Zn3HfSe2Br6 (P21/c)

This crystal was modelled from Hg3ZrSe2Br6 (P21/c) by replacing Zr by Hf, then replacing Hg by Zn.

How was it computed?
PBEsol: plane-wave DFT (VASP), gave the structure
HSE06: hybrid DFT (VASP), at the PBEsol geometry
PET-OMat-S: machine-learned potential, relaxed for itself

Computing times, on virtual CPUs of a shared Intel Xeon server
Method | k-points | One run
PBEsol (VASP) | 3×3×2 | 7.3 min on 2 CPUs
r2SCAN (VASP) | 3×3×2 | 6.6 min on 8 CPUs
HSE06 (VASP) | 2×2×1 | 5.6 min on 16 CPUs
PET-OMat-S | n/a | under 1 s on 1 CPU
One run is the wall time to compute the 24-atom cell from scratch, at fixed geometry with those k-points, plus any analysis of its bands, orbitals and charges, which differs between methods.

An atom moved by 1.2 Å as the cell relaxed, so its bonds may not be those that it was built with. The formation energy's elemental references include the Br2 molecule.

Where are the atoms?
The crystal is monoclinic, P21/c (No. 14), with a = 6.952 Å, b = 7.362 Å, c = 12.800 Å, β = 91.1°. Its sites are Se 4e (0.148, 0.010, 0.1709); Br 4e (0.700, 0.233, 0.0732), 4e (0.320, 0.504, 0.1757), 4e (0.246, 0.224, 0.4251); Hf 2d (1/2, 0, 1/2); Zn 2a (0, 0, 0), 4e (0.051, 0.722, 0.2383). Hf has 6 Br at 2.58 to 2.59 Å.

What does the calculation predict?
Property | Method and value
Band gap (eV) | PBEsol gives 2.21, HSE06 gives 3.24
Formation energy (eV/atom) | PBEsol gives −1.022, PET-OMat-S gives −1.054
Volume per atom (Å³) | PBEsol gives 27.29, PET-OMat-S gives 29.39
Bulk modulus (GPa) | PET-OMat-S gives 18
Harmonic-mean electron mass (m_e) | PBEsol gives 0.651

In PBEsol the gap is nearly direct; the conduction edge is mainly Hf d.

What is known of its stability?
At 0 K, PET-OMat-S finds it unstable, with imaginary vibration at the zone centre (down to 38i cm⁻¹).